Computed properties of Nb4Co6SiGe (P-3m1)

This crystal was built from Nb2Co3Si (P63/mmc) by making a 1 + 1 superlattice of Si and Ge (0001) planes.

We optimised the atoms and lattice with plane-wave r2SCAN in VASP, keeping the symmetry. We then ran LDA (VASP) on the result. For comparison we relaxed it with PBEsol (GPAW) and the machine-learned potential MACE-MPA-0.

Computing times, on virtual CPUs of a shared Intel Xeon server
Method | k-points | One run
r2SCAN (VASP) | 8×8×5 | not given
r2SCAN (GPAW) | 8×8×5 | 4.1 min on 8 CPUs
PBEsol (GPAW) | 8×8×5 | 95 s on 8 CPUs
LDA (VASP) | 8×8×5 | not given
OFR2 (VASP) | 8×8×5 | not given
MACE-MPA-0 | n/a | under 1 s on 1 CPU
One run is the wall time to compute the 12-atom cell from scratch, at fixed geometry with those k-points, plus any analysis of its bands, orbitals and charges, which differs between methods.

The properties listed below are for a state with no moment on Co. The density of states is a broadened average over interpolated bands, and can be 20% or more from the value at the Fermi level itself. The k-mesh alone can make changes of about 3% in the density of states, so its trend here is hardly resolved.

Trigonal, P-3m1 (No. 164), with a = 4.835 Å, c = 7.553 Å
Ge 1a (0, 0, 0)
Si 1b (0, 0, 1/2)
Co 6i (0.3415, 0.1707, 0.256)
Nb 2d (1/3, 2/3, 0.063), 2d (1/3, 2/3, 0.441)

Property | r2SCAN | PBEsol | MACE-MPA-0 | LDA
Formation energy (eV/atom) | −0.304 | −0.460 | −0.392 | n/a
Volume per atom (Å³) | 12.74 | 12.62 | 12.97 | n/a
Bulk modulus (GPa) | n/a | n/a | 226 | n/a
Density of states within 0.4 eV of E_F (states/eV per atom) | 1.06 | 1.15 | n/a | 1.16

It has no band gap in r2SCAN, and the states at the Fermi level are mainly Co d and Nb d.

At 0 K, MACE-MPA-0 finds no imaginary vibration in a supercell of 48 atoms.